PdIrCo3 (P2/m)

PdIrCo3 was built from Ir2Co3 (R-3m; itself made from Co by substitution) by replacing 50% of the Ir by Pd in an ordered pattern.

We optimised the atoms and lattice with plane-wave PBEsol in VASP, keeping the symmetry. For comparison we relaxed it with the machine-learned potential SevenNet-0.

Computing times, on virtual CPUs of a shared server
Method | k-points | One run
PBEsol (VASP) | 12×7×3 | 3.6 min on 8 CPUs
SevenNet-0 | n/a | under 1 s on 1 CPU
One run is the wall time to compute the 10-atom cell from scratch, at fixed geometry with those k-points, plus any analysis of its bands, orbitals and charges, which differs between methods.

The density of states is a broadened average over interpolated bands, and can be 20% or more from the value at the Fermi level itself. The spins were started parallel, and another order may lie lower.

Property | PBEsol | SevenNet-0
Formation energy (eV/atom) | 0.120 | 0.109
Spin moment per atom (μB) | 1.16 | n/a
Volume per atom (Å³) | 12.25 | 12.65
Bulk modulus (GPa) | n/a | 195
Density of states within 0.4 eV of E_F (states/eV per atom) | 1.18 | n/a

It has no band gap in PBEsol, and the states at the Fermi level are mainly Co d.

At 0 K, SevenNet-0 finds no imaginary vibration in a supercell of 80 atoms. In PBEsol it is unstable against its elements.

The crystal is monoclinic (P2/m). Its primitive cell in extended XYZ format, in Å:
10
Lattice="1.3007 2.2528 0 3.9363 -2.2726 -0.0041 1.3201 -0.7622 -10.3641" pbc="T T T"
Co 0 0 0
Co 2.618 -0.01 -0.002
Co 3.956 -0.782 -4.278
Co 1.282 -0.74 -4.215
Co 2.601 0 -6.09
Co 3.975 -2.295 -6.153
Pd 2.627 -1.517 -2.124
Pd 2.629 -1.518 -8.244
Ir 1.308 0.747 -2.087
Ir 5.249 -1.528 -8.282